Relaxed structures: SrAl2S4

One point defect at a time was put into SrAl2S4: Sr-on-Al antisite; Sr vacancy; O interstitial. The perfect cell has 28 atoms. Its lattice was held, and the atoms relaxed.

SrAl2S4 (Cccm), relaxed in r2SCAN+rVV10:
{"group": "Cccm", "cell": {"a": 5.92, "b": 10.471, "c": 10.503}, "sites": [["Al", "8l", 0.001, 0.2607, 0], ["S", "8k", 0.25, 0.25, 0.1629], ["S", "8l", 0.2343, 0.0876, 0.5], ["Sr", "4a", 0, 0, 0.25]]}

A neutral Sr-on-Al antisite in SrAl2S4 (Cccm), 28-atom cell, spin-polarized, relaxed in r2SCAN:
28
Lattice="-5.9367 0 0 -2.9683 5.2762 0 0 0 -21.1739" pbc="T T T"
S -4.31 2.216 -19.258
Sr -3.072 5.274 -18.348
S -7.34 2.708 -17.515
S -4.496 0.948 -15.788
Al -2.912 2.537 -15.827
Al -5.888 2.757 -15.787
S -4.315 4.347 -15.767
S -7.384 2.628 -14.108
Sr -5.871 0.008 -13.187
S -4.402 2.648 -12.29
S -1.339 0.947 -10.587
Al -2.924 2.532 -10.587
Al -5.879 2.757 -10.587
S -7.462 4.343 -10.587
S -4.402 2.648 -8.884
Sr -5.871 0.008 -7.987
S -7.384 2.628 -7.066
S -4.496 0.948 -5.386
Al -5.888 2.757 -5.386
S -4.315 4.347 -5.406
Al -2.912 2.537 -5.347
S -7.34 2.708 -3.658
Sr -3.072 5.274 -2.826
S -4.31 2.216 -1.916
S -1.37 0.932 0
Al -3.225 2.204 0
Sr -5.878 3.617 0
S -2.546 4.397 0

A neutral Sr-on-Al antisite in SrAl2S4 (Cccm), 28-atom cell, spin-polarized, relaxed in PBEsol:
28
Lattice="-5.9177 0 0 -2.9588 5.1824 0 0 0 -20.8322" pbc="T T T"
S -4.295 2.221 -18.908
Sr -3.065 5.179 -18.054
S -7.314 2.659 -17.276
Al -2.906 2.475 -15.584
S -4.491 0.882 -15.542
Al -5.873 2.707 -15.533
S -4.3 4.301 -15.509
S -7.369 2.567 -13.847
Sr -8.812 5.178 -12.975
S -4.391 2.589 -12.131
S -1.332 0.878 -10.416
Al -2.919 2.466 -10.416
Al -5.862 2.704 -10.416
S -7.447 4.292 -10.416
S -4.391 2.589 -8.701
Sr -8.812 5.178 -7.857
S -7.369 2.567 -6.986
S -4.491 0.882 -5.29
Al -5.873 2.707 -5.3
S -4.3 4.301 -5.323
Al -2.906 2.475 -5.249
S -7.314 2.659 -3.556
Sr -3.065 5.179 -2.778
S -4.295 2.221 -1.924
S -1.334 0.929 0
Al -3.206 2.188 0
Sr -5.859 3.571 0
S -2.515 4.373 0

A neutral Sr-on-Al antisite in SrAl2S4 (Cccm), 28-atom cell, spin-polarized, relaxed in r2SCAN+rVV10:
28
Lattice="-5.9201 0 0 -2.9601 5.2353 0 0 0 -21.0053" pbc="T T T"
S -4.297 2.205 -19.089
Sr -3.075 5.228 -18.202
S -7.317 2.692 -17.395
S -4.481 0.922 -15.667
Al -2.905 2.513 -15.706
Al -5.872 2.733 -15.662
S -4.309 4.325 -15.637
S -7.366 2.601 -13.983
Sr -5.853 0.004 -13.082
S -4.39 2.624 -12.207
S -1.34 0.921 -10.503
Al -2.916 2.508 -10.503
Al -5.863 2.732 -10.503
S -7.437 4.32 -10.503
S -4.39 2.624 -8.798
Sr -5.853 0.004 -7.923
S -7.366 2.601 -7.022
S -4.309 4.325 -5.368
S -4.481 0.922 -5.338
Al -2.905 2.513 -5.299
Al -5.872 2.733 -5.343
S -7.317 2.692 -3.611
Sr -3.075 5.228 -2.803
S -4.297 2.205 -1.916
S -1.35 0.942 0
Al -3.215 2.19 0
Sr -5.857 3.61 0
S -2.533 4.377 0

A neutral Sr vacancy in SrAl2S4 (Cccm), 28-atom cell, spin-polarized, relaxed in r2SCAN:
{"group": "C222", "cell": {"a": 5.937, "b": 10.552, "c": 21.174}, "sites": [["Al", "8l", 0.001, 0.2606, 0.8755], ["Al", "8l", 0.0041, 0.2584, 0.6275], ["S", "4k", 0.25, 0.25, 0.293], ["S", "4k", 0.25, 0.25, 0.4541], ["S", "4k", 0.25, 0.25, 0.7949], ["S", "4k", 0.25, 0.25, 0.9562], ["S", "8l", 0.2338, 0.089, 0.1246], ["S", "8l", 0.2364, 0.0885, 0.6255], ["Sr", "2a", 0, 0, 0], ["Sr", "4i", 0, 0, 0.2494]]}

A neutral Sr vacancy in SrAl2S4 (Cccm), 28-atom cell, spin-polarized, relaxed in PBEsol:
{"group": "C222", "cell": {"a": 5.918, "b": 10.365, "c": 20.832}, "sites": [["Al", "8l", 0.0008, 0.2576, 0.6221], ["Al", "8l", 0.0012, 0.2616, 0.8744], ["S", "4k", 0.25, 0.25, 0.2949], ["S", "4k", 0.25, 0.25, 0.4596], ["S", "4k", 0.25, 0.25, 0.7919], ["S", "4k", 0.25, 0.25, 0.9571], ["S", "8l", 0.2324, 0.0853, 0.1256], ["S", "8l", 0.238, 0.0851, 0.6242], ["Sr", "2a", 0, 0, 0], ["Sr", "4i", 0, 0, 0.2519]]}

A neutral Sr vacancy in SrAl2S4 (Cccm), 28-atom cell, spin-polarized, relaxed in r2SCAN+rVV10:
{"group": "C222", "cell": {"a": 5.92, "b": 10.471, "c": 21.005}, "sites": [["Al", "8l", 0.001, 0.2608, 0.8748], ["Al", "8l", 0.0038, 0.2584, 0.6255], ["S", "4k", 0.25, 0.25, 0.2941], ["S", "4k", 0.25, 0.25, 0.4568], ["S", "4k", 0.25, 0.25, 0.7934], ["S", "4k", 0.25, 0.25, 0.9563], ["S", "8l", 0.2342, 0.0876, 0.1253], ["S", "8l", 0.2368, 0.087, 0.6234], ["Sr", "2a", 0, 0, 0], ["Sr", "4i", 0, 0, 0.2507]]}

A neutral O interstitial in SrAl2S4 (Cccm), 28-atom cell, relaxed in r2SCAN:
29
Lattice="-5.9367 0 0 -2.9683 5.2762 0 0 0 -21.1739" pbc="T T T"
S -1.346 0.963 -21.123
Al -2.934 2.547 -21.093
Al -5.884 2.773 -21.12
S -7.473 4.356 -21.108
S -4.426 2.667 -19.4
Sr -5.935 0.05 -18.481
S -1.516 2.692 -17.57
Al -3.008 2.596 -15.87
Al -5.987 2.82 -15.856
S -4.402 4.407 -15.881
S -4.593 1.009 -15.849
S -1.543 2.724 -14.16
Sr -0.089 0.088 -13.234
S -4.573 2.751 -12.329
S -1.526 1.056 -10.632
Al -3.108 2.645 -10.612
Al -6.064 2.864 -10.629
S -7.648 4.452 -10.601
S -4.597 2.746 -8.918
Sr -0.236 0.125 -7.976
S -1.659 2.849 -7.067
O -5.356 1.314 -5.956
Al -6.033 2.887 -5.455
Al -2.866 2.533 -5.192
S -4.306 4.256 -5.174
S -4.107 0.663 -5.033
S -7.262 2.612 -3.574
Sr -8.839 5.259 -2.546
S -4.392 2.648 -1.639

A neutral O interstitial in SrAl2S4 (Cccm), 28-atom cell, relaxed in PBEsol:
29
Lattice="-5.9177 0 0 -2.9588 5.1824 0 0 0 -20.8322" pbc="T T T"
S -1.332 0.907 -20.78
Al -5.86 2.732 -20.775
S -7.451 4.318 -20.758
Al -2.922 2.492 -20.743
S -4.41 2.62 -19.041
Sr -5.915 0.05 -18.181
S -1.511 2.641 -17.326
S -4.586 0.951 -15.592
Al -3 2.54 -15.617
Al -5.97 2.779 -15.599
S -4.384 4.368 -15.628
S -1.542 2.677 -13.894
Sr -0.092 0.085 -13.025
S -4.565 2.702 -12.179
S -1.524 0.997 -10.471
Al -6.051 2.821 -10.469
Al -3.107 2.589 -10.449
S -7.637 4.412 -10.43
S -4.592 2.694 -8.747
Sr -0.247 0.119 -7.856
S -1.662 2.781 -6.99
O -5.327 1.29 -5.869
Al -6.014 2.875 -5.37
Al -2.851 2.473 -5.093
S -4.271 4.227 -5.082
S -4.096 0.601 -4.945
S -7.225 2.578 -3.47
Sr -8.805 5.165 -2.499
S -4.371 2.597 -1.644

A neutral O interstitial in SrAl2S4 (Cccm), 28-atom cell, relaxed in r2SCAN+rVV10:
29
Lattice="-5.9201 0 0 -2.9601 5.2353 0 0 0 -21.0053" pbc="T T T"
S -1.345 0.941 -20.959
Al -5.866 2.752 -20.955
Al -2.925 2.527 -20.926
S -7.447 4.338 -20.939
S -4.414 2.646 -19.232
Sr -5.918 0.05 -18.335
S -1.51 2.668 -17.446
S -4.394 4.386 -15.756
S -4.576 0.985 -15.721
Al -3 2.573 -15.745
Al -5.97 2.798 -15.729
S -1.54 2.702 -14.032
Sr -0.087 0.085 -13.129
S -4.562 2.729 -12.244
S -1.529 1.029 -10.55
Al -3.102 2.621 -10.525
Al -6.049 2.839 -10.543
S -7.625 4.429 -10.51
S -4.587 2.717 -8.829
Sr -0.246 0.122 -7.912
S -1.656 2.826 -7.027
O -5.342 1.307 -5.905
Al -6.018 2.882 -5.412
Al -2.856 2.512 -5.148
S -4.289 4.242 -5.128
S -4.09 0.642 -4.999
S -7.241 2.599 -3.528
Sr -8.81 5.221 -2.529
S -4.377 2.628 -1.643
